Relaxed structures: TiAl3

In TiAl3, every Al atom was replaced by Ga or Ag. Each began in the structure of TiAl3, and the atoms and the lattice relaxed within its symmetry.

TiAg3 (I4/mmm), spin-polarized, relaxed in PBEsol (VASP):
{"group": "I4/mmm", "cell": {"a": 4.159, "c": 7.604}, "sites": [["Ag", "2b", 0, 0, 0.5], ["Ag", "4d", 0, 0.5, 0.25], ["Ti", "2a", 0, 0, 0]]}

TiAg3 (I4/mmm), spin-polarized, relaxed in PBE (Quantum ESPRESSO):
{"group": "I4/mmm", "cell": {"a": 4.241, "c": 7.734}, "sites": [["Ag", "2b", 0, 0, 0.5], ["Ag", "4d", 0, 0.5, 0.25], ["Ti", "2a", 0, 0, 0]]}

TiGa3 (I4/mmm), held on the lattice of TiAl3, relaxed in PBE (Quantum ESPRESSO):
{"group": "I4/mmm", "cell": {"a": 3.843, "c": 8.622}, "sites": [["Ga", "2b", 0, 0, 0.5], ["Ga", "4d", 0, 0.5, 0.25], ["Ti", "2a", 0, 0, 0]]}
